Relaxed structures: YScSi2O7

Biaxial strain was applied to YScSi2O7 in the (010) plane. Positive strain is tensile. Indices refer to the conventional cell of the ordered crystal (C2). The atoms and the rest of the lattice relaxed, so that the only stress is the imposed one.

YScSi2O7 (C2), +1% biaxial strain in the (010) plane, relaxed in PBEsol (ABINIT):
{"group": "C2", "cell": {"a": 6.747, "b": 8.568, "c": 4.728, "beta": 101.65}, "sites": [["O", "2b", 0, 0.0379, 0.5], ["O", "4c", 0.1156, 0.4969, 0.2799], ["O", "4c", 0.2163, 0.8412, 0.2256], ["O", "4c", 0.2429, 0.6502, 0.7865], ["Sc", "2a", 0, 0.6863, 0], ["Si", "4c", 0.221, 0.0015, 0.4152], ["Y", "2a", 0, 0.2962, 0]]}

YScSi2O7 (C2), +1% biaxial strain in the (010) plane, relaxed in PBE (CP2K):
{"group": "C2", "cell": {"a": 6.83, "b": 8.676, "c": 4.763, "beta": 101.7}, "sites": [["O", "2b", 0, 0.0407, 0.5], ["O", "4c", 0.1175, 0.4964, 0.2808], ["O", "4c", 0.2141, 0.8418, 0.2267], ["O", "4c", 0.2438, 0.6489, 0.7872], ["Sc", "2a", 0, 0.686, 0], ["Si", "4c", 0.2193, 0.0014, 0.415], ["Y", "2a", 0, 0.2962, 0]]}

YScSi2O7 (C2), +2% biaxial strain in the (010) plane, relaxed in PBEsol (ABINIT):
{"group": "C2", "cell": {"a": 6.814, "b": 8.481, "c": 4.775, "beta": 101.65}, "sites": [["O", "2b", 0, 0.0374, 0.5], ["O", "4c", 0.1171, 0.4969, 0.2803], ["O", "4c", 0.2164, 0.8406, 0.2263], ["O", "4c", 0.2423, 0.651, 0.7846], ["Sc", "2a", 0, 0.687, 0], ["Si", "4c", 0.2206, 0.0017, 0.4172], ["Y", "2a", 0, 0.2953, 0]]}

YScSi2O7 (C2), +2% biaxial strain in the (010) plane, relaxed in PBE (CP2K):
{"group": "C2", "cell": {"a": 6.898, "b": 8.592, "c": 4.81, "beta": 101.7}, "sites": [["O", "2b", 0, 0.0401, 0.5], ["O", "4c", 0.1188, 0.4963, 0.2813], ["O", "4c", 0.2139, 0.8413, 0.2273], ["O", "4c", 0.2435, 0.6496, 0.7856], ["Sc", "2a", 0, 0.6868, 0], ["Si", "4c", 0.219, 0.0016, 0.4169], ["Y", "2a", 0, 0.2953, 0]]}

YScSi2O7 (C2), +3% biaxial strain in the (010) plane, relaxed in PBEsol (ABINIT):
{"group": "C2", "cell": {"a": 6.881, "b": 8.398, "c": 4.822, "beta": 101.65}, "sites": [["O", "2b", 0, 0.0371, 0.5], ["O", "4c", 0.1184, 0.4967, 0.2808], ["O", "4c", 0.2162, 0.8401, 0.2271], ["O", "4c", 0.2419, 0.6517, 0.783], ["Sc", "2a", 0, 0.6878, 0], ["Si", "4c", 0.2202, 0.0019, 0.4191], ["Y", "2a", 0, 0.2943, 0]]}

YScSi2O7 (C2), +3% biaxial strain in the (010) plane, relaxed in PBE (CP2K):
{"group": "C2", "cell": {"a": 6.966, "b": 8.512, "c": 4.858, "beta": 101.7}, "sites": [["O", "2b", 0, 0.04, 0.5], ["O", "4c", 0.1202, 0.4961, 0.2818], ["O", "4c", 0.2134, 0.8408, 0.2281], ["O", "4c", 0.2433, 0.6502, 0.7841], ["Sc", "2a", 0, 0.6877, 0], ["Si", "4c", 0.2185, 0.0018, 0.4188], ["Y", "2a", 0, 0.2944, 0]]}

YScSi2O7 (C2), +3% biaxial strain in the (010) plane, other dimensions held, relaxed in PBEsol (ABINIT):
{"group": "C2", "cell": {"a": 6.881, "b": 8.656, "c": 4.822, "beta": 101.65}, "sites": [["O", "2b", 0, 0.0332, 0.5], ["O", "4c", 0.1184, 0.4981, 0.2843], ["O", "4c", 0.215, 0.8424, 0.2244], ["O", "4c", 0.2469, 0.6486, 0.7893], ["Sc", "2a", 0, 0.686, 0], ["Si", "4c", 0.2186, 0.0016, 0.414], ["Y", "2a", 0, 0.2995, 0]]}

YScSi2O7 (C2), +3% biaxial strain in the (010) plane, other dimensions held, relaxed in PBE (CP2K):
{"group": "C2", "cell": {"a": 6.966, "b": 8.764, "c": 4.858, "beta": 101.7}, "sites": [["O", "2b", 0, 0.0364, 0.5], ["O", "4c", 0.1202, 0.4972, 0.285], ["O", "4c", 0.2127, 0.843, 0.2254], ["O", "4c", 0.2478, 0.6475, 0.7895], ["Sc", "2a", 0, 0.686, 0], ["Si", "4c", 0.217, 0.0015, 0.414], ["Y", "2a", 0, 0.2992, 0]]}
